Trigonal In4B2NSb5 from first principles

In4B2NSb5 was built from In4Ga2AsSb5 (Cm; itself made from InSb by substitution) by replacing As by P, then replacing P by N, then replacing Ga by B.

We optimised the atoms and lattice with plane-wave PBEsol, keeping the symmetry. For comparison we relaxed it with the machine-learned potential MACE-MPA-0.

Computing times, on virtual CPUs of a shared Intel Xeon (Granite Rapids) server
Method | k-points | One run
PBEsol | 9×9×2 | 2.8 min on 1 CPU
r2SCAN | 9×9×2 | 1.7 min on 1 CPU
MACE-MPA-0 | n/a | under 1 s on 1 CPU
One run is the wall time to compute the 12-atom cell from scratch, at fixed geometry with those k-points, plus any analysis of its bands, orbitals and charges, which differs between methods.

An atom moved by 1.7 Å as the cell relaxed, so its bonds may not be those that it was built with. The cell's proportions changed by 56% as it relaxed. A machine-learned potential finds that this structure, once disturbed, distorts and gains at least 48 meV per atom. The density of states is a broadened average over interpolated bands, and can be 20% or more from the value at the Fermi level itself.

data_In4B2NSb5
_symmetry_space_group_name_H-M 'P3m1'
_symmetry_Int_Tables_number 156
_cell_length_a 3.466
_cell_length_b 3.466
_cell_length_c 26.795
_cell_angle_alpha 90
_cell_angle_beta 90
_cell_angle_gamma 120
loop_
_atom_site_label
_atom_site_fract_x
_atom_site_fract_y
_atom_site_fract_z
B1 0.3333 0.6667 0.0607
B2 0.3333 0.6667 0.2858
N1 0.3333 0.6667 0.1154
In1 0.6667 0.3333 0.8956
In2 0.6667 0.3333 0.4805
In3 0.3333 0.6667 0.6839
In4 0.6667 0.3333 0.1483
Sb1 0.6667 0.3333 0.0157
Sb2 0.3333 0.6667 0.7947
Sb3 0.6667 0.3333 0.5953
Sb4 0.3333 0.6667 0.3696
Sb5 0.6667 0.3333 0.2545

Property | PBEsol | MACE-MPA-0
Formation energy (eV/atom) | 0.216 | 0.208
Volume per atom (Å³) | 23.22 | 24.44
Density of states within 0.4 eV of E_F (states/eV per atom) | 0.37 | n/a

It has no band gap in PBEsol, and the states at the Fermi level are mainly Sb p and In p.

At 0 K, MACE-MPA-0 finds a vibration that is very soft or unstable. In PBEsol it is unstable against its elements.